Relaxed structures: EuSrTi2O6

In EuSrTi2O6 at 4 GPa, every Eu atom was replaced by Ca, Yb or Pb. Each began in the structure of EuSrTi2O6, and the atoms and the lattice relaxed at 4 GPa within its symmetry.

CaSrTi2O6 (I-42m), at 4 GPa, relaxed in PBEsol (VASP):
{"group": "I-42m", "cell": {"a": 5.369, "c": 7.775}, "sites": [["Ca", "2a", 0, 0, 0], ["O", "4c", 0, 0.5, 0], ["O", "8i", 0.2006, 0.2006, 0.7605], ["Sr", "2b", 0, 0, 0.5], ["Ti", "4d", 0, 0.5, 0.25]]}

YbSrTi2O6 (I-42m), at 4 GPa, relaxed in PBEsol (VASP):
{"group": "I-42m", "cell": {"a": 5.32, "c": 7.758}, "sites": [["O", "4c", 0, 0.5, 0], ["O", "8i", 0.195, 0.195, 0.7647], ["Sr", "2b", 0, 0, 0.5], ["Ti", "4d", 0, 0.5, 0.25], ["Yb", "2a", 0, 0, 0]]}

PbSrTi2O6 (I-42m), at 4 GPa, relaxed in PBEsol (VASP):
{"group": "I-42m", "cell": {"a": 5.477, "c": 7.794}, "sites": [["O", "4c", 0, 0.5, 0], ["O", "8i", 0.2272, 0.2272, 0.7492], ["Pb", "2a", 0, 0, 0], ["Sr", "2b", 0, 0, 0.5], ["Ti", "4d", 0, 0.5, 0.25]]}
